Tetragonal Zr4Zn3In from first principles

This crystal was modelled from Zr4Au3In (P4/mmm) by replacing Au by Zn.

How was it computed?
We optimised the atoms and lattice with plane-wave PBEsol, keeping the symmetry. For comparison we relaxed it with the hybrid HSE06.

Computing times, on virtual CPUs of a shared AMD EPYC server
Method | k-points | One run
PBEsol | 9×9×5 | 33 s on 1 CPU
r2SCAN | 9×9×5 | 51 s on 1 CPU
HSE06 | 7×7×4 | 52 s on 4 CPUs
One run is the wall time to compute the 8-atom cell from scratch, at fixed geometry with those k-points, plus any analysis of its bands, orbitals and charges, which differs between methods.

The resistivity is only the part that phonons cause in a perfect, ordered crystal, by the Boltzmann equation with harmonic phonons and no thermal expansion. In tests, half of 74 compounds measured 1.1 to 2 times r2SCAN's value, or 1.2 to 2.1 times PBEsol's, in part from their defects. A quarter measured more, carbides often several times as much, and a few about a third less than was computed. The mean over directions is the inverse of the mean conductivity, and is near a polycrystal's value. HSE06 tends to make a metal's bands too wide and its moments too large, so a GGA is often nearer to measurement.

Where are the atoms?
{"space_group": "P4/mmm (No. 123)", "abc_angstrom": [4.341, 4.341, 7.922], "angles": [90, 90, 90], "sites": [["Zr", "4i", 0, 0.5, 0.2382], ["In", "1d", 0.5, 0.5, 0.5], ["Zn", "1a", 0, 0, 0], ["Zn", "1b", 0, 0, 0.5], ["Zn", "1c", 0.5, 0.5, 0]]}

What does the calculation predict?
Method | Formation energy (eV/atom) | Volume per atom (Å³) | Resistivity from phonons at 300 K (mean over directions), in μΩ cm | Bulk modulus (GPa)
PBEsol | −0.300 | 18.67 | 29.9 | 110
HSE06 | −0.282 | 19.39 | n/a | n/a

It has no band gap in PBEsol, and the states at the Fermi level are mainly Zr d. It has none in HSE06 either. r2SCAN in a DFT program disagrees on the resistivity from phonons at 300 K (mean over directions), giving 38.3 μΩ cm.

What is known of its stability?
At 0 K, PBEsol finds no imaginary vibration in a supercell of 144 atoms, though the machine-learned potential SevenNet-0 finds it unstable, with imaginary vibration in a supercell of 32 atoms (down to 25i cm⁻¹).